Relaxed structures: ZrCuGe

Films of ZrCuGe with (001) faces were cut to different thicknesses. Each has the bulk's composition, and bare surfaces. The in-plane lattice was held at the bulk's, and all atoms relaxed.

The (001) surface of ZrCuGe (Pnma), 3.7 Å film, relaxed in r2SCAN:
6
Lattice="6.5627 0 0 0 3.9931 0 0 0 15.8787" pbc="T T F"
Ge 5.078 0.998 6.802
Zr 3.212 2.995 6.813
Cu 5.767 2.995 7.92
Cu 0.795 0.998 7.958
Zr 3.351 0.998 9.066
Ge 1.485 2.995 9.076

The (001) surface of ZrCuGe (Pnma), 3.7 Å film, relaxed in PBEsol:
6
Lattice="6.5032 0 0 0 3.971 0 0 0 15.8787" pbc="T T F"
Ge 5.039 0.993 6.789
Zr 3.148 2.978 6.83
Cu 0.807 0.993 7.943
Cu 5.697 2.978 7.935
Zr 3.355 0.993 9.049
Ge 1.465 2.978 9.09

The (001) surface of ZrCuGe (Pnma), 7.3 Å film, relaxed in r2SCAN:
12
Lattice="6.5627 0 0 0 3.9931 0 0 0 19.5387" pbc="T T F"
Zr 3.203 2.995 6.657
Ge 5.08 0.998 6.891
Cu 0.991 0.998 7.471
Cu 5.562 2.995 8.279
Ge 1.461 2.995 8.831
Zr 3.391 0.998 9.225
Zr 0.11 0.998 10.314
Ge 4.742 2.995 10.707
Cu 2.281 2.995 11.26
Cu 4.272 0.998 12.068
Ge 1.798 0.998 12.648
Zr 6.484 2.995 12.882

The (001) surface of ZrCuGe (Pnma), 7.3 Å film, relaxed in PBEsol:
12
Lattice="6.5032 0 0 0 3.971 0 0 0 19.5387" pbc="T T F"
Zr 3.161 2.978 6.697
Ge 5.053 0.993 6.893
Cu 0.974 0.993 7.5
Cu 5.509 2.978 8.286
Ge 1.444 2.978 8.853
Zr 3.368 0.993 9.215
Zr 0.116 0.993 10.323
Ge 4.696 2.978 10.686
Cu 2.257 2.978 11.252
Cu 4.226 0.993 12.039
Ge 1.802 0.993 12.646
Zr 6.412 2.978 12.842

The (001) surface of ZrCuGe (Pnma), 11.0 Å film, relaxed in r2SCAN:
18
Lattice="6.5627 0 0 0 3.9931 0 0 0 23.1987" pbc="T T F"
Zr 3.238 2.995 6.613
Ge 5.144 0.998 6.964
Cu 1.17 0.998 7.325
Cu 5.497 2.995 8.332
Ge 1.438 2.995 8.729
Zr 3.379 0.998 9.24
Zr 0.071 0.998 10.162
Ge 4.751 2.995 10.807
Cu 2.217 2.995 11.061
Cu 4.346 0.998 12.137
Ge 1.812 0.998 12.392
Zr 6.492 2.995 13.036
Zr 3.184 2.995 13.958
Ge 5.125 0.998 14.47
Cu 1.065 0.998 14.867
Cu 5.393 2.995 15.874
Ge 1.419 2.995 16.235
Zr 3.325 0.998 16.585

The (001) surface of ZrCuGe (Pnma), 11.0 Å film, relaxed in PBEsol:
18
Lattice="6.5032 0 0 0 3.971 0 0 0 23.1987" pbc="T T F"
Zr 3.203 2.978 6.665
Ge 5.121 0.993 6.975
Cu 1.136 0.993 7.369
Cu 5.44 2.978 8.359
Ge 1.418 2.978 8.758
Zr 3.353 0.993 9.238
Zr 0.07 0.993 10.183
Ge 4.704 2.978 10.803
Cu 2.196 2.978 11.073
Cu 4.307 0.993 12.126
Ge 1.8 0.993 12.396
Zr 6.433 2.978 13.016
Zr 3.151 2.978 13.96
Ge 5.085 0.993 14.441
Cu 1.063 0.993 14.84
Cu 5.367 2.978 15.83
Ge 1.382 2.978 16.224
Zr 3.3 0.993 16.534

The (001) surface of ZrCuGe (Pnma), 14.6 Å film, relaxed in r2SCAN:
24
Lattice="6.5627 0 0 0 3.9931 0 0 0 26.8588" pbc="T T F"
Zr 3.224 2.995 6.588
Ge 5.135 0.998 6.946
Cu 1.163 0.998 7.291
Cu 5.467 2.995 8.314
Ge 1.416 2.995 8.701
Zr 3.358 0.998 9.216
Zr 0.047 0.998 10.126
Ge 4.725 2.995 10.804
Cu 2.188 2.995 11.023
Cu 4.367 0.998 12.132
Ge 1.807 0.998 12.338
Zr 6.479 2.995 13.004
Zr 3.197 2.995 13.855
Ge 5.088 0.998 14.52
Cu 1.086 0.998 14.726
Cu 5.469 2.995 15.835
Ge 1.443 2.995 16.055
Zr 3.328 0.998 16.732
Zr 0.077 0.998 17.642
Ge 4.698 2.995 18.157
Cu 2.186 2.995 18.545
Cu 4.445 0.998 19.568
Ge 1.853 0.998 19.913
Zr 6.506 2.995 20.27

The (001) surface of ZrCuGe (Pnma), 14.6 Å film, relaxed in PBEsol:
24
Lattice="6.5032 0 0 0 3.971 0 0 0 26.8588" pbc="T T F"
Zr 3.191 2.978 6.652
Ge 5.112 0.993 6.978
Cu 1.139 0.993 7.343
Cu 5.409 2.978 8.36
Ge 1.396 2.978 8.739
Zr 3.33 0.993 9.234
Zr 0.045 0.993 10.158
Ge 4.677 2.978 10.818
Cu 2.164 2.978 11.043
Cu 4.334 0.993 12.139
Ge 1.797 0.993 12.35
Zr 6.424 2.978 13.003
Zr 3.172 2.978 13.856
Ge 5.049 0.993 14.509
Cu 1.083 0.993 14.72
Cu 5.416 2.978 15.816
Ge 1.426 2.978 16.041
Zr 3.297 0.993 16.701
Zr 0.079 0.993 17.625
Ge 4.648 2.978 18.12
Cu 2.157 2.978 18.499
Cu 4.391 0.993 19.516
Ge 1.86 0.993 19.88
Zr 6.442 2.978 20.207
